Relaxed structures: Sc2RuIr

In Sc2RuIr, every Sc atom was replaced by Ga, Lu or Hf. Each began in the structure of Sc2RuIr, and the atoms and the lattice relaxed within its symmetry.

Sc2RuIr (Fm-3m), relaxed in r2SCAN (our DFT code):
{"group": "Fm-3m", "cell": {"a": 6.398}, "sites": [["Ir", "4b", 0, 0, 0.5], ["Ru", "4a", 0, 0, 0], ["Sc", "8c", 0.25, 0.25, 0.25]]}

Sc2RuIr (Fm-3m), relaxed in PBEsol (VASP):
{"group": "Fm-3m", "cell": {"a": 6.353}, "sites": [["Ir", "4b", 0, 0, 0.5], ["Ru", "4a", 0, 0, 0], ["Sc", "8c", 0.25, 0.25, 0.25]]}

Sc2RuIr (Fm-3m), relaxed in LDA (GPAW):
{"group": "Fm-3m", "cell": {"a": 6.286}, "sites": [["Ir", "4b", 0, 0, 0.5], ["Ru", "4a", 0, 0, 0], ["Sc", "8c", 0.25, 0.25, 0.25]]}

Sc2RuIr (Fm-3m), relaxed in r2SCAN+rVV10 (our DFT code):
{"group": "Fm-3m", "cell": {"a": 6.377}, "sites": [["Ir", "4b", 0, 0, 0.5], ["Ru", "4a", 0, 0, 0], ["Sc", "8c", 0.25, 0.25, 0.25]]}

Sc2RuIr (Fm-3m), relaxed in HSE06 (our DFT code):
{"group": "Fm-3m", "cell": {"a": 6.39}, "sites": [["Ir", "4b", 0, 0, 0.5], ["Ru", "4a", 0, 0, 0], ["Sc", "8c", 0.25, 0.25, 0.25]]}

Sc2RuIr (Fm-3m), relaxed in rev-vdW-DF2 (CP2K):
{"group": "Fm-3m", "cell": {"a": 6.393}, "sites": [["Ir", "4b", 0, 0, 0.5], ["Ru", "4a", 0, 0, 0], ["Sc", "8c", 0.25, 0.25, 0.25]]}

Ga2RuIr (Fm-3m), relaxed in r2SCAN (our DFT code):
{"group": "Fm-3m", "cell": {"a": 6.013}, "sites": [["Ga", "8c", 0.25, 0.25, 0.25], ["Ir", "4b", 0, 0, 0.5], ["Ru", "4a", 0, 0, 0]]}

Ga2RuIr (Fm-3m), relaxed in r2SCAN+rVV10 (our DFT code):
{"group": "Fm-3m", "cell": {"a": 5.995}, "sites": [["Ga", "8c", 0.25, 0.25, 0.25], ["Ir", "4b", 0, 0, 0.5], ["Ru", "4a", 0, 0, 0]]}

Ga2RuIr (Fm-3m), relaxed in HSE06 (our DFT code):
{"group": "Fm-3m", "cell": {"a": 6.004}, "sites": [["Ga", "8c", 0.25, 0.25, 0.25], ["Ir", "4b", 0, 0, 0.5], ["Ru", "4a", 0, 0, 0]]}

Lu2RuIr (Fm-3m), relaxed in r2SCAN (our DFT code):
{"group": "Fm-3m", "cell": {"a": 6.641}, "sites": [["Ir", "4b", 0, 0, 0.5], ["Lu", "8c", 0.25, 0.25, 0.25], ["Ru", "4a", 0, 0, 0]]}

Lu2RuIr (Fm-3m), relaxed in PBEsol (VASP):
{"group": "Fm-3m", "cell": {"a": 6.597}, "sites": [["Ir", "4b", 0, 0, 0.5], ["Lu", "8c", 0.25, 0.25, 0.25], ["Ru", "4a", 0, 0, 0]]}

Lu2RuIr (Fm-3m), relaxed in r2SCAN+rVV10 (our DFT code):
{"group": "Fm-3m", "cell": {"a": 6.611}, "sites": [["Ir", "4b", 0, 0, 0.5], ["Lu", "8c", 0.25, 0.25, 0.25], ["Ru", "4a", 0, 0, 0]]}

Lu2RuIr (Fm-3m), relaxed in HSE06 (our DFT code):
{"group": "Fm-3m", "cell": {"a": 6.66}, "sites": [["Ir", "4b", 0, 0, 0.5], ["Lu", "8c", 0.25, 0.25, 0.25], ["Ru", "4a", 0, 0, 0]]}

Hf2RuIr (Fm-3m), relaxed in r2SCAN (our DFT code) (doubtful):
{"group": "Fm-3m", "cell": {"a": 6.49}, "sites": [["Hf", "8c", 0.25, 0.25, 0.25], ["Ir", "4b", 0, 0, 0.5], ["Ru", "4a", 0, 0, 0]]}

Hf2RuIr (Fm-3m), relaxed in PBEsol (VASP):
{"group": "Fm-3m", "cell": {"a": 6.441}, "sites": [["Hf", "8c", 0.25, 0.25, 0.25], ["Ir", "4b", 0, 0, 0.5], ["Ru", "4a", 0, 0, 0]]}

Hf2RuIr (Fm-3m), relaxed in LDA (GPAW):
{"group": "Fm-3m", "cell": {"a": 6.398}, "sites": [["Hf", "8c", 0.25, 0.25, 0.25], ["Ir", "4b", 0, 0, 0.5], ["Ru", "4a", 0, 0, 0]]}

Hf2RuIr (Fm-3m), relaxed in r2SCAN+rVV10 (our DFT code):
{"group": "Fm-3m", "cell": {"a": 6.469}, "sites": [["Hf", "8c", 0.25, 0.25, 0.25], ["Ir", "4b", 0, 0, 0.5], ["Ru", "4a", 0, 0, 0]]}

Hf2RuIr (Fm-3m), relaxed in HSE06 (our DFT code):
{"group": "Fm-3m", "cell": {"a": 6.489}, "sites": [["Hf", "8c", 0.25, 0.25, 0.25], ["Ir", "4b", 0, 0, 0.5], ["Ru", "4a", 0, 0, 0]]}

Hf2RuIr (Fm-3m), relaxed in rev-vdW-DF2 (CP2K):
{"group": "Fm-3m", "cell": {"a": 6.489}, "sites": [["Hf", "8c", 0.25, 0.25, 0.25], ["Ir", "4b", 0, 0, 0.5], ["Ru", "4a", 0, 0, 0]]}

Lu2RuIr (Fm-3m), held on the lattice of Sc2RuIr, relaxed in r2SCAN (our DFT code):
{"group": "Fm-3m", "cell": {"a": 6.398}, "sites": [["Ir", "4b", 0, 0, 0.5], ["Lu", "8c", 0.25, 0.25, 0.25], ["Ru", "4a", 0, 0, 0]]}

Lu2RuIr (Fm-3m), held on the lattice of Sc2RuIr, relaxed in PBEsol (VASP):
{"group": "Fm-3m", "cell": {"a": 6.353}, "sites": [["Ir", "4b", 0, 0, 0.5], ["Lu", "8c", 0.25, 0.25, 0.25], ["Ru", "4a", 0, 0, 0]]}

Lu2RuIr (Fm-3m), held on the lattice of Sc2RuIr, relaxed in r2SCAN+rVV10 (our DFT code):
{"group": "Fm-3m", "cell": {"a": 6.377}, "sites": [["Ir", "4b", 0, 0, 0.5], ["Lu", "8c", 0.25, 0.25, 0.25], ["Ru", "4a", 0, 0, 0]]}

Lu2RuIr (Fm-3m), held on the lattice of Sc2RuIr, relaxed in HSE06 (our DFT code):
{"group": "Fm-3m", "cell": {"a": 6.39}, "sites": [["Ir", "4b", 0, 0, 0.5], ["Lu", "8c", 0.25, 0.25, 0.25], ["Ru", "4a", 0, 0, 0]]}
